Relaxed structures: TaS2

In TaS2, one S atom in 16 (site 2 of 2) was replaced by Br or Te. All runs used one cell of 24 atoms, in which the atoms and the lattice relaxed.

TaS2 (R-3m), relaxed in rVV10 (VASP):
{"group": "R-3m", "cell": {"a": 3.41, "c": 36.216}, "sites": [["S", "6c", 0, 0, 0.2083], ["S", "6c", 0, 0, 0.3731], ["Ta", "6c", 0, 0, 0.0824]]}

TaS2 (R-3m), relaxed in LDA (our DFT code):
{"group": "R-3m", "cell": {"a": 3.295, "c": 35.096}, "sites": [["S", "6c", 0, 0, 0.2078], ["S", "6c", 0, 0, 0.3714], ["Ta", "6c", 0, 0, 0.0817]]}

Br substituting for S (site 2 of 2) in TaS2 (R-3m), 1 in 16, relaxed in r2SCAN+D3(BJ) (our DFT code):
{"group": "R3m", "cell": {"a": 6.787, "c": 36.086}, "sites": [["Br", "3a", 0, 0, 0.8741], ["S", "3a", 0, 0, 0.1257], ["S", "3a", 0, 0, 0.299], ["S", "3a", 0, 0, 0.7087], ["S", "9b", 0.0002, 0.5001, 0.7088], ["S", "9b", 0.0004, 0.5002, 0.1254], ["S", "9b", 0.1689, 0.3378, 0.6221], ["S", "9b", 0.1692, 0.3383, 0.2065], ["Ta", "3a", 0, 0, 0.4172], ["Ta", "3a", 0, 0, 0.5842], ["Ta", "9b", 0.1668, 0.3337, 0.7504], ["Ta", "9b", 0.192, 0.3839, 0.9172]]}

Br substituting for S (site 2 of 2) in TaS2 (R-3m), 1 in 16, relaxed in rVV10 (VASP):
{"group": "R3m", "cell": {"a": 6.884, "c": 36.237}, "sites": [["Br", "3a", 0, 0, 0.3731], ["S", "3a", 0, 0, 0.2082], ["S", "3a", 0, 0, 0.6263], ["S", "3a", 0, 0, 0.7995], ["S", "9b", 0.0004, 0.5002, 0.2084], ["S", "9b", 0.0005, 0.5002, 0.6259], ["S", "9b", 0.1692, 0.3383, 0.1226], ["S", "9b", 0.1692, 0.3383, 0.706], ["Ta", "3a", 0, 0, 0.0844], ["Ta", "3a", 0, 0, 0.9172], ["Ta", "9b", 0.1669, 0.3338, 0.2504], ["Ta", "9b", 0.1918, 0.3836, 0.4171]]}

Br substituting for S (site 2 of 2) in TaS2 (R-3m), 1 in 16, relaxed in LDA (our DFT code):
{"group": "R3m", "cell": {"a": 6.649, "c": 35.155}, "sites": [["Br", "3a", 0, 0, 0.8724], ["S", "3a", 0, 0, 0.1278], ["S", "3a", 0, 0, 0.2996], ["S", "3a", 0, 0, 0.7076], ["S", "9b", 0.0005, 0.5003, 0.1274], ["S", "9b", 0.1669, 0.3337, 0.041], ["S", "9b", 0.1681, 0.3362, 0.2045], ["S", "9b", 0.1691, 0.3382, 0.6233], ["Ta", "3a", 0, 0, 0.4177], ["Ta", "3a", 0, 0, 0.5828], ["Ta", "9b", 0.167, 0.3339, 0.7509], ["Ta", "9b", 0.1892, 0.3783, 0.9169]]}

Br substituting for S (site 2 of 2) in TaS2 (R-3m), 1 in 16, relaxed in HSE06+D3(BJ) (our DFT code):
{"group": "R3m", "cell": {"a": 6.678, "c": 34.755}, "sites": [["Br", "3a", 0, 0, 0.1274], ["S", "3a", 0, 0, 0.2932], ["S", "3a", 0, 0, 0.6996], ["S", "3a", 0, 0, 0.8721], ["S", "9b", 0.0041, 0.502, 0.7093], ["S", "9b", 0.0046, 0.5023, 0.1289], ["S", "9b", 0.1668, 0.3336, 0.6263], ["S", "9b", 0.167, 0.3339, 0.2058], ["Ta", "3a", 0, 0, 0.4163], ["Ta", "3a", 0, 0, 0.5826], ["Ta", "9b", 0.0004, 0.5002, 0.5828], ["Ta", "9b", 0.0481, 0.524, 0.4163]]}

Te substituting for S (site 2 of 2) in TaS2 (R-3m), 1 in 16, relaxed in r2SCAN+D3(BJ) (our DFT code):
{"group": "R3m", "cell": {"a": 6.758, "c": 36.852}, "sites": [["S", "3a", 0, 0, 0.124], ["S", "3a", 0, 0, 0.2935], ["S", "3a", 0, 0, 0.7084], ["S", "9b", 0.001, 0.5005, 0.7081], ["S", "9b", 0.0019, 0.5009, 0.1234], ["S", "9b", 0.1674, 0.3349, 0.6257], ["S", "9b", 0.1679, 0.3358, 0.2108], ["Ta", "3a", 0, 0, 0.4152], ["Ta", "3a", 0, 0, 0.5854], ["Ta", "9b", 0.1667, 0.3335, 0.7494], ["Ta", "9b", 0.1699, 0.3398, 0.9185], ["Te", "3a", 0, 0, 0.8659]]}

Te substituting for S (site 2 of 2) in TaS2 (R-3m), 1 in 16, relaxed in rVV10 (VASP):
{"group": "R3m", "cell": {"a": 6.852, "c": 37.033}, "sites": [["S", "3a", 0, 0, 0.1245], ["S", "3a", 0, 0, 0.2942], ["S", "3a", 0, 0, 0.7079], ["S", "9b", 0.0012, 0.5006, 0.7075], ["S", "9b", 0.0023, 0.5012, 0.1238], ["S", "9b", 0.1674, 0.3348, 0.6262], ["S", "9b", 0.1678, 0.3357, 0.2103], ["Ta", "3a", 0, 0, 0.4151], ["Ta", "3a", 0, 0, 0.5854], ["Ta", "9b", 0.1668, 0.3336, 0.7494], ["Ta", "9b", 0.1701, 0.3401, 0.9186], ["Te", "3a", 0, 0, 0.8652]]}

Te substituting for S (site 2 of 2) in TaS2 (R-3m), 1 in 16, relaxed in LDA (our DFT code):
{"group": "R3m", "cell": {"a": 6.614, "c": 36.006}, "sites": [["S", "3a", 0, 0, 0.1259], ["S", "3a", 0, 0, 0.2946], ["S", "3a", 0, 0, 0.7074], ["S", "9b", 0.001, 0.5005, 0.707], ["S", "9b", 0.0018, 0.5009, 0.1252], ["S", "9b", 0.1676, 0.3352, 0.6268], ["S", "9b", 0.1681, 0.3362, 0.2089], ["Ta", "3a", 0, 0, 0.4156], ["Ta", "3a", 0, 0, 0.5849], ["Ta", "9b", 0.1668, 0.3336, 0.7498], ["Ta", "9b", 0.1702, 0.3404, 0.9182], ["Te", "3a", 0, 0, 0.8641]]}

Te substituting for S (site 2 of 2) in TaS2 (R-3m), 1 in 16, relaxed in HSE06+D3(BJ) (our DFT code):
{"group": "R3m", "cell": {"a": 6.641, "c": 35.405}, "sites": [["S", "3a", 0, 0, 0.1269], ["S", "3a", 0, 0, 0.2951], ["S", "3a", 0, 0, 0.707], ["S", "9b", 0.0014, 0.5007, 0.7065], ["S", "9b", 0.0026, 0.5013, 0.126], ["S", "9b", 0.1672, 0.3344, 0.6273], ["S", "9b", 0.1678, 0.3357, 0.2081], ["Ta", "3a", 0, 0, 0.4155], ["Ta", "3a", 0, 0, 0.5847], ["Ta", "9b", 0.1669, 0.3338, 0.75], ["Ta", "9b", 0.1699, 0.3398, 0.918], ["Te", "3a", 0, 0, 0.8636]]}
